Relaxed structures: MgCdZn2O4

Films of MgCdZn2O4 were cut with (010) or (110) faces. Each has the bulk's composition, and bare surfaces. Indices refer to the conventional cell of the ordered crystal (Amm2). The in-plane lattice was held at the bulk's, and all atoms relaxed.

The (010) surface of MgCdZn2O4 (Amm2), 8.0 Å film, relaxed in PBE:
16
Lattice="8.3525 0 0 0 3.3493 0 0 0 19.989" pbc="T T F"
O 1.276 0 5.934
Cd 2.733 1.675 6.055
O 4.704 1.675 6.343
Zn 8.112 0 6.833
Mg 5.571 1.675 7.995
O 6.832 0 8.144
O 4.495 1.675 9.666
Zn 8.04 0 9.761
Zn 3.864 0 10.228
O 0.319 1.675 10.323
O 2.655 0 11.845
Mg 1.394 1.675 11.994
Zn 3.936 0 13.156
O 0.528 1.675 13.646
Cd 6.909 1.675 13.934
O 5.453 0 14.055

The (110) surface of MgCdZn2O4 (Amm2), 7.7 Å film, relaxed in PBE:
40
Lattice="8.3525 0 0 0 8.6498 0 0 0 20.3383" pbc="T T F"
O 0.134 6.805 6.516
O 1.396 3.756 6.872
Zn 8.28 2.523 7.061
Cd 6.824 7.98 7.097
O 6.882 3.784 7.26
Mg 1.373 7.993 7.341
Zn 0.004 5.095 7.386
O 0.107 0.76 7.768
O 4.421 1.662 8.024
Cd 2.678 2.929 8.324
Zn 4.015 6.069 8.519
Mg 5.72 3.041 8.604
O 5.446 7.383 8.573
O 2.627 7.408 8.687
Zn 4.156 0.215 9.163
O 4.3 4.385 9.216
O 0.147 5.375 9.531
Zn 0.003 1.066 9.842
O 1.479 2.38 10.169
O 6.833 2.38 10.169
Mg 1.465 6.704 10.169
Cd 6.834 6.704 10.169
Zn 0.003 3.693 10.497
O 0.147 8.034 10.807
O 4.3 0.374 11.122
Zn 4.156 4.544 11.176
Mg 5.72 1.718 11.735
O 2.627 6.001 11.652
O 5.446 6.026 11.766
Zn 4.015 7.339 11.819
Cd 2.678 1.83 12.014
O 4.421 3.097 12.314
O 0.107 3.999 12.57
Mg 1.373 5.416 12.997
Zn 0.004 8.314 12.953
O 6.882 0.975 13.078
Cd 6.824 5.429 13.241
Zn 8.28 2.236 13.278
O 1.396 1.004 13.466
O 0.134 6.604 13.823
